Crystal record: HfTiZn4Al2 (P-6m2)

HfTiZn4Al2 was modelled from HfTiPd4Al2 (P-6m2) by replacing Pd by Zn.

Method
The DFT code relaxed the cell in r2SCAN, with the DFT code's soft PAW datasets, plane waves to 500 eV, Gaussian smearing of 0.1 eV. That geometry also served for the hybrid HSE06. A copy was also relaxed with PBEsol.

Computing times, on virtual CPUs of a shared AMD EPYC server
Method | k-points | One run
r2SCAN | 9×9×4 | 51 s on 1 CPU
PBEsol | 9×9×4 | 31 s on 1 CPU
r2SCAN+SOC | 9×9×4 | 1.8 min on 1 CPU
HSE06 | 7×7×3 | 73 s on 2 CPUs
PBEsol+DMFT (w2dynamics) | 12×12×6 | not given
One run is the wall time to compute the 8-atom cell from scratch, at fixed geometry with those k-points, plus any analysis of its bands, orbitals and charges, which differs between methods. DMFT's k-points and times are for primitive cells, which can have fewer atoms, and one run covers its bands and all the iterations of its loop.

HSE06 tends to make a metal's bands too wide and its moments too large, so a GGA is often nearer to measurement. The density of states is a broadened average over interpolated bands, and can be 20% or more from the value at the Fermi level itself.

Structure
data_HfTiZn4Al2
_symmetry_space_group_name_H-M 'P-6m2'
_symmetry_Int_Tables_number 187
_cell_length_a 4.196
_cell_length_b 4.196
_cell_length_c 8.405
_cell_angle_alpha 90
_cell_angle_beta 90
_cell_angle_gamma 120
loop_
_atom_site_label
_atom_site_fract_x
_atom_site_fract_y
_atom_site_fract_z
Al1 0.3333 0.6667 0.2516
Ti1 0 0 0.5
Zn1 0.6667 0.3333 0.3483
Zn2 0 0 0.1698
Hf1 0.6667 0.3333 0

Properties
Property | Method and value
Formation energy (eV/atom) | r2SCAN gives −0.090, PBEsol gives −0.078
Volume per atom (Å³) | r2SCAN gives 16.02, PBEsol gives 15.79
Bulk modulus (GPa) | PBEsol gives 109
Density of states at E_F (states/eV per atom) | r2SCAN gives 0.63, HSE06 gives 0.43, PBEsol gives 0.68
Shear modulus (GPa) | PBEsol gives 41
Debye temperature from elasticity (K) | PBEsol gives 320

It has no band gap in r2SCAN, and the states at the Fermi level are mainly Ti d and Hf d. It has none in HSE06 either. The machine-learned potential PET-OMat-S disagrees on the shear modulus, giving 19 GPa. Dynamical mean-field theory (PBEsol+DMFT in w2dynamics; U = 3.7 eV and J = 0.57 eV on Ti d) describes the paramagnet at 600 K. Such results depend on U and J. The paramagnet is a Fermi liquid. It has a mass enhancement of 1.2 and no large unscreened d moment.

Stability
At 0 K, PBEsol finds an imaginary vibration in a supercell of 256 atoms, which may only come from too few k-points.